Relaxed structures: Mo2GaC

In Mo2GaC, one Mo atom in 16 was replaced by Mn or Ta. All runs used one cell of 32 atoms, in which the atoms and the lattice relaxed.

Mn substituting for Mo in Mo2GaC (P63/mmc), 1 in 16, spin-polarized, relaxed in r2SCAN:
{"group": "P3m1", "cell": {"a": 6.105, "c": 13.07}, "sites": [["C", "1b", "1/3", "2/3", 0.5008], ["C", "1b", "1/3", "2/3", 0.9988], ["C", "3d", 0.323, 0.1615, 0.5027], ["C", "3d", 0.333, 0.1665, 0.9998], ["Ga", "1a", 0, 0, 0.2502], ["Ga", "1c", "2/3", "1/3", 0.7485], ["Ga", "3d", 0.1654, 0.3308, 0.7492], ["Ga", "3d", 0.5008, 0.0015, 0.2501], ["Mn", "1a", 0, 0, 0.5913], ["Mo", "1a", 0, 0, 0.9101], ["Mo", "1c", "2/3", "1/3", 0.0888], ["Mo", "1c", "2/3", "1/3", 0.4127], ["Mo", "3d", 0.1647, 0.3294, 0.4114], ["Mo", "3d", 0.1677, 0.3354, 0.0891], ["Mo", "3d", 0.5004, 0.0007, 0.9105], ["Mo", "3d", 0.5033, 0.0067, 0.5867]]}

Mn substituting for Mo in Mo2GaC (P63/mmc), 1 in 16, spin-polarized, relaxed in PBEsol:
{"group": "P3m1", "cell": {"a": 6.059, "c": 12.999}, "sites": [["C", "1b", "1/3", "2/3", 0.5022], ["C", "1b", "1/3", "2/3", 0.998], ["C", "3d", 0.3217, 0.1608, 0.5037], ["C", "3d", 0.3342, 0.1671, 0.9998], ["Ga", "1a", 0, 0, 0.2504], ["Ga", "1c", "2/3", "1/3", 0.7489], ["Ga", "3d", 0.1617, 0.3234, 0.7474], ["Ga", "3d", 0.5006, 0.0011, 0.2509], ["Mn", "1a", 0, 0, 0.5844], ["Mo", "1a", 0, 0, 0.9109], ["Mo", "1c", "2/3", "1/3", 0.0894], ["Mo", "1c", "2/3", "1/3", 0.4135], ["Mo", "3d", 0.1658, 0.3315, 0.4124], ["Mo", "3d", 0.1678, 0.3357, 0.0888], ["Mo", "3d", 0.5007, 0.0013, 0.9096], ["Mo", "3d", 0.503, 0.006, 0.5881]]}

Mn substituting for Mo in Mo2GaC (P63/mmc), 1 in 16, spin-polarized, relaxed in HSE06:
{"group": "P3m1", "cell": {"a": 6.077, "c": 13.088}, "sites": [["C", "1b", "1/3", "2/3", 0], ["C", "1b", "1/3", "2/3", 0.4998], ["C", "3d", 0.3257, 0.1629, 0.5009], ["C", "3d", 0.3323, 0.1661, 0], ["Ga", "1a", 0, 0, 0.25], ["Ga", "1c", "2/3", "1/3", 0.7482], ["Ga", "3d", 0.1688, 0.3376, 0.7513], ["Ga", "3d", 0.5013, 0.0026, 0.2491], ["Mn", "1a", 0, 0, 0.5949], ["Mo", "1a", 0, 0, 0.9108], ["Mo", "1c", "2/3", "1/3", 0.0871], ["Mo", "1c", "2/3", "1/3", 0.4135], ["Mo", "3d", 0, 0.5, 0.9127], ["Mo", "3d", 0.1634, 0.3268, 0.4116], ["Mo", "3d", 0.1671, 0.3341, 0.0884], ["Mo", "3d", 0.5039, 0.0079, 0.5846]]}

Ta substituting for Mo in Mo2GaC (P63/mmc), 1 in 16, relaxed in r2SCAN:
{"group": "P3m1", "cell": {"a": 6.133, "c": 13.07}, "sites": [["C", "1b", "1/3", "2/3", 0.0022], ["C", "1b", "1/3", "2/3", 0.4981], ["C", "3d", 0.3303, 0.1652, 0.9998], ["C", "3d", 0.3309, 0.1655, 0.4988], ["Ga", "1a", 0, 0, 0.2498], ["Ga", "1c", "2/3", "1/3", 0.7502], ["Ga", "3d", 0.1722, 0.3445, 0.7518], ["Ga", "3d", 0.5026, 0.0051, 0.2497], ["Mo", "1a", 0, 0, 0.9081], ["Mo", "1c", "2/3", "1/3", 0.0873], ["Mo", "1c", "2/3", "1/3", 0.414], ["Mo", "3d", 0.0015, 0.5007, 0.9131], ["Mo", "3d", 0.0021, 0.5011, 0.5878], ["Mo", "3d", 0.1656, 0.3312, 0.0896], ["Mo", "3d", 0.1669, 0.3337, 0.409], ["Ta", "1a", 0, 0, 0.5921]]}

Ta substituting for Mo in Mo2GaC (P63/mmc), 1 in 16, relaxed in PBEsol:
{"group": "P3m1", "cell": {"a": 6.084, "c": 13.058}, "sites": [["C", "1b", "1/3", "2/3", 0.0018], ["C", "1b", "1/3", "2/3", 0.4983], ["C", "3d", 0.3307, 0.1654, 0.9999], ["C", "3d", 0.332, 0.166, 0.4987], ["Ga", "1a", 0, 0, 0.2498], ["Ga", "1c", "2/3", "1/3", 0.7502], ["Ga", "3d", 0.1717, 0.3434, 0.7518], ["Ga", "3d", 0.5016, 0.0031, 0.2496], ["Mo", "1a", 0, 0, 0.9087], ["Mo", "1c", "2/3", "1/3", 0.0877], ["Mo", "1c", "2/3", "1/3", 0.4131], ["Mo", "3d", 0.001, 0.5005, 0.9129], ["Mo", "3d", 0.0018, 0.5009, 0.5879], ["Mo", "3d", 0.1658, 0.3316, 0.0893], ["Mo", "3d", 0.1668, 0.3337, 0.4094], ["Ta", "1a", 0, 0, 0.5919]]}

Ta substituting for Mo in Mo2GaC (P63/mmc), 1 in 16, relaxed in HSE06:
{"group": "P3m1", "cell": {"a": 6.102, "c": 13.048}, "sites": [["C", "1b", "1/3", "2/3", 0.0023], ["C", "1b", "1/3", "2/3", 0.4978], ["C", "3d", 0.3309, 0.1654, 0.9999], ["C", "3d", 0.3321, 0.166, 0.4985], ["Ga", "1a", 0, 0, 0.2498], ["Ga", "1c", "2/3", "1/3", 0.7502], ["Ga", "3d", 0.1721, 0.3442, 0.752], ["Ga", "3d", 0.5021, 0.0041, 0.2497], ["Mo", "1a", 0, 0, 0.9096], ["Mo", "1c", "2/3", "1/3", 0.0865], ["Mo", "1c", "2/3", "1/3", 0.4148], ["Mo", "3d", 0.0018, 0.5009, 0.9141], ["Mo", "3d", 0.0021, 0.5011, 0.5865], ["Mo", "3d", 0.1656, 0.3312, 0.0886], ["Mo", "3d", 0.1667, 0.3334, 0.41], ["Ta", "1a", 0, 0, 0.5912]]}
